SnPtS3Se (Cm)

The starting structure is that of SnS2 (P-3m1), with 1/4 of the S replaced by Se and 1/2 of the Sn replaced by Pt in one ordered arrangement.

The geometry is from r2SCAN+D3(BJ) (our DFT code, 500 eV cutoff) under symmetry constraints. Single-point runs followed with the hybrid HSE06+D3(BJ) (our DFT code). Values from rVV10 (our DFT code) follow a separate relaxation.

Computing times, on virtual CPUs of a shared AMD EPYC server
Method | k-points | One run
r2SCAN+D3(BJ) (our DFT code) | 6×6×6 | 1.8 min on 2 CPUs
r2SCAN+D3(BJ) (VASP) | 6×6×6 | not given
rVV10 (our DFT code) | 6×6×6 | 2.5 min on 1 CPU
r2SCAN (VASP) | 6×6×6 | not given
r2SCAN-L (VASP) | 6×6×6 | not given
HSE06+D3(BJ) (our DFT code) | 4×4×4 | 88 s on 4 CPUs
HISS+SOC (our DFT code) | 4×4×4 | 5.4 min on 12 CPUs
One run is the wall time to compute the 12-atom cell from scratch, at fixed geometry with those k-points, plus any analysis of its bands, orbitals and charges, which differs between methods. Semilocal runs correct the energies, forces and stresses of HSE06+D3(BJ) (our DFT code) and HISS+SOC (our DFT code) for a coarse k-mesh, and a single run's time leaves them out.

Spin-orbit coupling is left out of the properties listed below, though the crystal holds Pt. The formation energy's elemental references include the S8 molecule. The HSE06+D3(BJ) k-mesh is coarse, which can put its gap about 0.05 eV off.

Property | Method and value
Band gap (eV) | r2SCAN+D3(BJ) gives 1.38, HSE06+D3(BJ) gives 1.82, rVV10 gives 0.65
Formation energy (eV/atom) | r2SCAN+D3(BJ) gives −0.536, rVV10 gives −0.451
Volume per atom (Å³) | r2SCAN+D3(BJ) gives 21.91, rVV10 gives 22.36
Bulk modulus (GPa) | rVV10 gives 41

In r2SCAN+D3(BJ) the gap is indirect; the valence edge is mainly S p and Se p.

At 0 K, rVV10 finds no imaginary vibration at the zone centre, though the machine-learned potential SevenNet-0+D3(BJ) finds a vibration that is very soft or unstable.

The crystal is monoclinic (Cm). Its primitive cell in POSCAR format:
SnPtS3Se
1.0
0 -3.6481 0
-6.5985 1.8241 0.2092
-0.7896 1.8241 -10.897
S Se Sn Pt
6 2 2 2
Direct
0.1119 0.332 0.8918
0.8831 0.6763 0.0898
0.6187 0.5783 0.6591
0.398 0.9305 0.8654
0.1282 0.8556 0.4009
0.6146 0.1012 0.128
0.8778 0.1345 0.6212
0.3596 0.3793 0.3399
0.0012 0.4996 0.5027
0.5003 0.7556 0.2451
0.0037 0.0087 0.9988
0.5029 0.2485 0.7573